Relaxed structures: CdS

A uniaxial stress strained CdS along [111]. Positive strain is tensile. The atoms and the rest of the lattice relaxed, so that the only stress is the imposed one.

CdS (F-43m), -0.75% uniaxial strain along [111], relaxed in PBE (GPAW):
{"group": "R3m", "cell": {"a": 4.192, "c": 10.17}, "sites": [["Cd", "3a", 0, 0, 0.0007], ["S", "3a", 0, 0, 0.7493]]}

CdS (F-43m), +0.75% uniaxial strain along [111], relaxed in PBE (GPAW):
{"group": "R3m", "cell": {"a": 4.174, "c": 10.323}, "sites": [["Cd", "3a", 0, 0, 0.0007], ["S", "3a", 0, 0, 0.2493]]}

CdS (F-43m), +1.5% uniaxial strain along [111], relaxed in PBE (GPAW):
{"group": "R3m", "cell": {"a": 4.165, "c": 10.4}, "sites": [["Cd", "3a", 0, 0, 0.9987], ["S", "3a", 0, 0, 0.7513]]}

CdS (F-43m), +1.5% uniaxial strain along [111], other dimensions held, relaxed in PBE (GPAW):
{"group": "R3m", "cell": {"a": 4.183, "c": 10.4}, "sites": [["Cd", "3a", 0, 0, 0.999], ["S", "3a", 0, 0, 0.751]]}
